Relaxed structures: Hf2Ti6CN7

In Hf2Ti6CN7, one Ti atom in 12 (next to 1 C and 5 N) was replaced by Sn or Pb. All runs used one cell of 32 atoms, in which the atoms and the lattice relaxed.

Sn substituting for Ti (next to 1 C and 5 N) in Hf2Ti6CN7 (I4/mmm), 1 in 12, relaxed in PBEsol (VASP):
32
Lattice="0.0012 6.128 0 6.128 0.0012 0 0 0 -8.7018" pbc="T T T"
Hf 3.081 3.081 -6.572
Ti 6.094 3.094 -6.627
Ti 3.094 6.094 -6.627
N 1.528 1.528 -6.547
N 4.595 1.532 -6.54
N 1.532 4.595 -6.54
N 4.596 4.596 -6.509
Hf 6.113 6.113 -6.531
N 0.002 0.002 -4.351
Sn 1.563 1.563 -4.351
Ti 4.576 1.585 -4.351
C 3.094 3.094 -4.351
N 6.099 3.073 -4.351
Ti 1.585 4.576 -4.351
Ti 4.582 4.582 -4.351
N 3.073 6.099 -4.351
N 1.528 1.528 -2.155
N 4.595 1.532 -2.162
N 1.532 4.595 -2.162
N 4.596 4.596 -2.193
Hf 6.113 6.113 -2.171
Hf 3.081 3.081 -2.13
Ti 6.094 3.094 -2.075
Ti 3.094 6.094 -2.075
C 0.005 0.005 0
Ti 1.498 1.498 0
Ti 4.626 1.499 0
N 3.049 3.049 0
N 6.127 3.061 0
Ti 1.499 4.626 0
Ti 4.62 4.62 0
N 3.061 6.127 0

Pb substituting for Ti (next to 1 C and 5 N) in Hf2Ti6CN7 (I4/mmm), 1 in 12, relaxed in PBEsol (VASP):
32
Lattice="0.0064 6.1725 0 6.1725 0.0064 0 0 0 -8.7662" pbc="T T T"
N 1.556 1.556 -6.745
Ti 6.144 3.132 -6.687
Ti 3.132 6.144 -6.687
N 4.636 1.552 -6.588
Hf 3.105 3.105 -6.627
N 1.552 4.636 -6.588
N 4.637 4.637 -6.586
Hf 6.169 6.169 -6.571
Pb 1.548 1.548 -4.383
Ti 4.618 1.597 -4.383
C 3.16 3.16 -4.383
N 6.063 3.193 -4.383
Ti 1.597 4.618 -4.383
Ti 4.619 4.619 -4.383
N 6.026 6.026 -4.383
N 3.193 6.063 -4.383
N 4.636 1.552 -2.179
N 1.552 4.636 -2.179
N 4.637 4.637 -2.18
Hf 6.169 6.169 -2.195
Hf 3.105 3.105 -2.139
Ti 6.144 3.132 -2.079
Ti 3.132 6.144 -2.079
N 1.556 1.556 -2.021
C 0 0 0
Ti 1.504 1.504 0
Ti 4.666 1.516 0
N 3.095 3.095 0
N 6.174 3.094 0
Ti 1.516 4.666 0
Ti 4.665 4.665 0
N 3.094 6.174 0
